Relaxed structures: Ag2CoSn

Shear strain was applied to Ag2CoSn between [001] and [110]. The strain is the decrease of the right angle between them, in hundredths of a radian. Indices refer to the conventional cell of the ordered crystal (P4/nmm). On the tetragonal axes of the simpler crystal in which Ag and Sn aren't told apart, [001] is of the type <001> and [110] is of the type <100>. Only the atoms relaxed in the strained cells.

Ag2CoSn (P4/nmm), +1.2% shear strain between [001] and [110], relaxed in PBEsol (VASP):
{"group": "C2/m", "cell": {"a": 5.773, "b": 5.773, "c": 7.669, "beta": 90.69}, "sites": [["Ag", "4h", 0, 0.249, 0.5], ["Ag", "4i", 0.248, 0.5, 0.7664], ["Co", "4g", 0, 0.2501, 0], ["Sn", "4i", 0.2477, 0, 0.7959]]}

Ag2CoSn (P4/nmm), +2.4% shear strain between [001] and [110], relaxed in PBEsol (VASP):
{"group": "C2/m", "cell": {"a": 5.773, "b": 5.773, "c": 7.669, "beta": 91.38}, "sites": [["Ag", "4h", 0, 0.248, 0.5], ["Ag", "4i", 0.2461, 0.5, 0.7664], ["Co", "4g", 0, 0.2502, 0], ["Sn", "4i", 0.2455, 0, 0.796]]}

Ag2CoSn (P4/nmm), +3.6% shear strain between [001] and [110], relaxed in PBEsol (VASP):
{"group": "C2/m", "cell": {"a": 5.774, "b": 5.773, "c": 7.67, "beta": 92.06}, "sites": [["Ag", "4h", 0, 0.247, 0.5], ["Ag", "4i", 0.2442, 0.5, 0.7665], ["Co", "4g", 0, 0.2503, 0], ["Sn", "4i", 0.2433, 0, 0.7962]]}
